Computed properties of BiMnO2S (Fmm2)

This crystal was built from BiCoO2S (Pmm2; itself made from BiCoO3 by substitution) by replacing Co by Mn.

We optimised the atoms and lattice with plane-wave rev-vdW-DF2 in VASP, keeping the symmetry.

Computing times, on virtual CPUs of a shared server
Method | k-points | One run
rev-vdW-DF2 (VASP) | 7×7×7 | 3.3 min on 16 CPUs
One run is the wall time to compute the 10-atom cell from scratch, at fixed geometry with those k-points, plus any analysis of its bands, orbitals and charges, which differs between methods.

The cell's proportions changed by 51% as it relaxed. A machine-learned potential finds that this structure, once disturbed, distorts and gains at least 261 meV per atom. The density of states is a broadened average over interpolated bands, and can be 20% or more from the value at the Fermi level itself. The formation energy's elemental references include antiferromagnetic fcc Mn and the S8 molecule. Bulk BiMnO2S was computed with one antiparallel order, which can lower its symmetry. At its relaxed geometry under rev-vdW-DF2, the parallel order ends about 60 meV per magnetic atom higher, and no other order was tried.

The crystal is orthorhombic (Fmm2). Its primitive cell in extended XYZ format, in Å:
10
Lattice="-4.6681 -4.1294 0 -4.6681 4.1294 0 0 4.1294 -3.7428" pbc="T T T"
O -2.334 0 -1
O -2.334 2.065 -3.101
O -7.002 0 -1
O -7.002 2.065 -3.104
S -4.668 2.065 -1.482
S -4.668 -2.065 -1.482
Mn -2.334 2.065 -1.236
Mn -7.002 2.065 -1.236
Bi -4.668 0 -3.553
Bi -4.668 4.129 -3.553

Property | rev-vdW-DF2
Formation energy (eV/atom) | −0.985
Volume per atom (Å³) | 14.43
Density of states within 0.4 eV of E_F (states/eV per atom) | 0.29

It has no band gap in rev-vdW-DF2.